Relaxed structures: NbIr2Cu

In NbIr2Cu, every Ir atom was replaced by Ni, Ru or Pd. Each began in the structure of NbIr2Cu, and the atoms and the lattice relaxed within its symmetry.

NbIr2Cu (P4/mmm), relaxed in HISS:
{"group": "P4/mmm", "cell": {"a": 3.997, "c": 3.535}, "sites": [["Cu", "1c", 0.5, 0.5, 0], ["Ir", "2e", 0, 0.5, 0.5], ["Nb", "1a", 0, 0, 0]]}

NbNi2Cu (P4/mmm), unstable to distortion according to a learned potential, relaxed in PBEsol:
{"group": "P4/mmm", "cell": {"a": 4.149, "c": 2.905}, "sites": [["Cu", "1c", 0.5, 0.5, 0], ["Nb", "1a", 0, 0, 0], ["Ni", "2e", 0, 0.5, 0.5]]}

NbNi2Cu (P4/mmm), unstable to distortion according to a learned potential, relaxed in HSE06:
{"group": "P4/mmm", "cell": {"a": 4.238, "c": 2.833}, "sites": [["Cu", "1c", 0.5, 0.5, 0], ["Nb", "1a", 0, 0, 0], ["Ni", "2e", 0, 0.5, 0.5]]}

NbNi2Cu (P4/mmm), unstable to distortion according to a learned potential, relaxed in HISS:
{"group": "P4/mmm", "cell": {"a": 4.224, "c": 2.827}, "sites": [["Cu", "1c", 0.5, 0.5, 0], ["Nb", "1a", 0, 0, 0], ["Ni", "2e", 0, 0.5, 0.5]]}

NbPd2Cu (P4/mmm), spin-polarized, relaxed in PBEsol:
{"group": "P4/mmm", "cell": {"a": 3.894, "c": 3.834}, "sites": [["Cu", "1c", 0.5, 0.5, 0], ["Nb", "1a", 0, 0, 0], ["Pd", "2e", 0, 0.5, 0.5]]}

NbPd2Cu (P4/mmm), spin-polarized, relaxed in HSE06:
{"group": "P4/mmm", "cell": {"a": 3.949, "c": 3.845}, "sites": [["Cu", "1c", 0.5, 0.5, 0], ["Nb", "1a", 0, 0, 0], ["Pd", "2e", 0, 0.5, 0.5]]}

NbPd2Cu (P4/mmm), spin-polarized, relaxed in HISS (doubtful: it relaxed to a cell whose proportions differ from the given one's by over 8%):
{"group": "P4/mmm", "cell": {"a": 4.09, "c": 3.641}, "sites": [["Cu", "1c", 0.5, 0.5, 0], ["Nb", "1a", 0, 0, 0], ["Pd", "2e", 0, 0.5, 0.5]]}

NbNi2Cu (P4/mmm), held on the lattice of NbIr2Cu, spin-polarized, relaxed in r2SCAN:
{"group": "P4/mmm", "cell": {"a": 3.983, "c": 3.621}, "sites": [["Cu", "1c", 0.5, 0.5, 0], ["Nb", "1a", 0, 0, 0], ["Ni", "2e", 0, 0.5, 0.5]]}

NbNi2Cu (P4/mmm), held on the lattice of NbIr2Cu, spin-polarized, relaxed in PBEsol:
{"group": "P4/mmm", "cell": {"a": 3.952, "c": 3.625}, "sites": [["Cu", "1c", 0.5, 0.5, 0], ["Nb", "1a", 0, 0, 0], ["Ni", "2e", 0, 0.5, 0.5]]}

NbNi2Cu (P4/mmm), held on the lattice of NbIr2Cu, spin-polarized, relaxed in HSE06:
{"group": "P4/mmm", "cell": {"a": 3.997, "c": 3.567}, "sites": [["Cu", "1c", 0.5, 0.5, 0], ["Nb", "1a", 0, 0, 0], ["Ni", "2e", 0, 0.5, 0.5]]}

NbNi2Cu (P4/mmm), held on the lattice of NbIr2Cu, spin-polarized, relaxed in HISS (doubtful):
{"group": "P4/mmm", "cell": {"a": 3.997, "c": 3.535}, "sites": [["Cu", "1c", 0.5, 0.5, 0], ["Nb", "1a", 0, 0, 0], ["Ni", "2e", 0, 0.5, 0.5]]}
